Hexagonal Pd3VCrBi4 from first principles

The starting structure is that of Cu3V2Sb4 (P63/mmc), with the V on one of its sites replaced by Cr, Sb replaced by Bi, and Cu replaced by Pd.

Method
VASP relaxed the atoms and the lattice in PBE, with PBE PAW potentials (V_pv, Cr_pv, Pd, Bi), a 520 eV cutoff, Gaussian smearing of 0.1 eV and 4×4×5 k-points along the computed cell's own vectors. The spins are collinear and spin–orbit coupling is left out, so no moment has an orbital part. An atom's moment is the part within a sphere round it, so the atoms' moments needn't add up to the cell's. In a test, such moments on V to Ni lay typically 0.2 to 0.4 μB from measured ordered moments. In a test, a search of spin orders like the one below ended with antiparallel spins for three in four known antiferromagnets, and with parallel ones for seven in eight ferromagnets.

Computing times, on virtual CPUs of a shared Intel Xeon server
Method | k-points | Work | Runs | Total CPU time
PBE (VASP) | 4×4×5 | 1 cell of 18 atoms, relaxed | 6 | 1.7 h
A total includes any relaxation, mostly from another method's geometry, and further runs for band edges, spin states, other properties or references, whose cells and meshes can differ.

The PBE formation energy is against the pure elements, each relaxed by the same method, and has no fitted corrections. In a test on known compounds, such values lay typically 0.05 eV per atom from measured enthalpies, and over 0.18 in one case of ten. It doesn't show whether the crystal is stable against other compounds.

Results
Net spin moment of the 18-atom cell: PBE gives 0.00 μB
Formation energy: PBE gives −0.050 eV/atom
Volume: PBE gives 21.44 Å³ per atom

In PBE the state given has antiparallel spins that cancel, and no gap or one of under 0.1 eV. Its spins started with sizes of 3 μB on Cr. The crystal was first relaxed from a start with parallel spins, and one other pattern of signs was then tried at that geometry. That lay 160 meV per atom of Cr below the first state, so it was relaxed in its turn and is the one given. The first had parallel spins, with a net moment of 5.86 μB for this cell. An order that wasn't tried may lie lower. The relaxation kept the symmetry of the atoms and their starting spins. Any distortions of under 0.02 Å were then averaged out.

Structure
The crystal is hexagonal (P63/mmc). Its 18-atom cell in POSCAR format:
Pd3VCrBi4
1.0
8.9343 0 0
-4.4671 7.7373 0
0 0 5.5828
V Cr Pd Bi
2 2 6 8
Direct
0.3333 0.6667 0.25
0.6667 0.3333 0.75
0 0 0.5
0 0 0
0.5 0.5 0.5
0.5 0 0.5
0 0.5 0.5
0.5 0.5 0
0.5 0 0
0 0.5 0
0.1581 0.8419 0.25
0.1581 0.3163 0.25
0.6837 0.8419 0.25
0.8419 0.1581 0.75
0.8419 0.6837 0.75
0.3163 0.1581 0.75
0.3333 0.6667 0.75
0.6667 0.3333 0.25

Spin moments in μB, in the same order of atoms:
PBE: 0.00 0.00 2.74 −2.74 −0.01 −0.01 −0.01 0.01 0.01 0.01 0.00 0.00 0.00 0.00 0.00 0.00 0.00 0.00